Relaxed structures: SnPtS3Se

In SnPtS3Se, a fraction x of the Se atoms was replaced by Te. Every composition used one cell of 12 atoms with 2 of these sites, and the atoms and the lattice relaxed.

SnPtS3Se (P3m1), relaxed in r2SCAN+D3(BJ):
{"group": "P3m1", "cell": {"a": 3.642, "c": 11.304}, "sites": [["Pt", "1b", "1/3", "2/3", 0.4917], ["S", "1a", 0, 0, 0.3857], ["S", "1a", 0, 0, 0.8745], ["S", "1c", "2/3", "1/3", 0.1344], ["Se", "1c", "2/3", "1/3", 0.6087], ["Sn", "1b", "1/3", "2/3", 0.0051]]}

SnPtS3Se (started in P3m1), relaxed in rVV10 (doubtful: it relaxed to a cell whose proportions differ from the given one's by over 8%):
{"group": "Cm", "cell": {"a": 6.464, "b": 3.732, "c": 10.993, "beta": 90.01}, "sites": [["Pt", "2a", 0, 0, 0.4916], ["S", "2a", 0.1666, 0.5, 0.3815], ["S", "2a", 0.1666, 0.5, 0.8679], ["S", "2a", 0.3334, 0, 0.1404], ["Se", "2a", 0.3334, 0, 0.6135], ["Sn", "2a", 0.5, 0.5, 0.0051]]}

Sn2Pt2S6TeSe (Cm), relaxed in rVV10 (doubtful: it relaxed to a cell whose proportions differ from the given one's by over 8%):
{"group": "Cm", "cell": {"a": 22.979, "b": 3.779, "c": 6.539, "beta": 106.5}, "sites": [["Pt", "2a", 0.2424, 0.5, 0.746], ["Pt", "2a", 0.2428, 0, 0.2398], ["S", "2a", 0.0711, 0.5, 0.9069], ["S", "2a", 0.072, 0, 0.4024], ["S", "2a", 0.1852, 0, 0.8511], ["S", "2a", 0.1899, 0.5, 0.3578], ["S", "2a", 0.4361, 0, 0.1067], ["S", "2a", 0.4371, 0.5, 0.5996], ["Se", "2a", 0.3021, 0.5, 0.1344], ["Sn", "2a", 0.0038, 0, 0.0041], ["Sn", "2a", 0.0061, 0.5, 0.5056], ["Te", "2a", 0.3113, 0, 0.6456]]}

SnPtS3Te (Cm), relaxed in r2SCAN+D3(BJ):
{"group": "Cm", "cell": {"a": 6.455, "b": 3.726, "c": 11.402, "beta": 90.01}, "sites": [["Pt", "2a", 0.4999, 0.5, 0.5201], ["S", "2a", 0.1667, 0.5, 0.8614], ["S", "2a", 0.3333, 0, 0.6262], ["S", "2a", 0.3334, 0, 0.1144], ["Sn", "2a", 0.0001, 0, 0.9862], ["Te", "2a", 0.1666, 0.5, 0.3916]]}

SnPtS3Te (Cm), relaxed in rVV10 (doubtful: it relaxed to a cell whose proportions differ from the given one's by over 8%):
{"group": "Cm", "cell": {"a": 6.641, "b": 3.835, "c": 10.914, "beta": 90.02}, "sites": [["Pt", "2a", 0.4999, 0.5, 0.4808], ["S", "2a", 0.1667, 0.5, 0.1451], ["S", "2a", 0.3332, 0, 0.37], ["S", "2a", 0.3335, 0, 0.8753], ["Sn", "2a", 0, 0, 0.0128], ["Te", "2a", 0.1667, 0.5, 0.616]]}
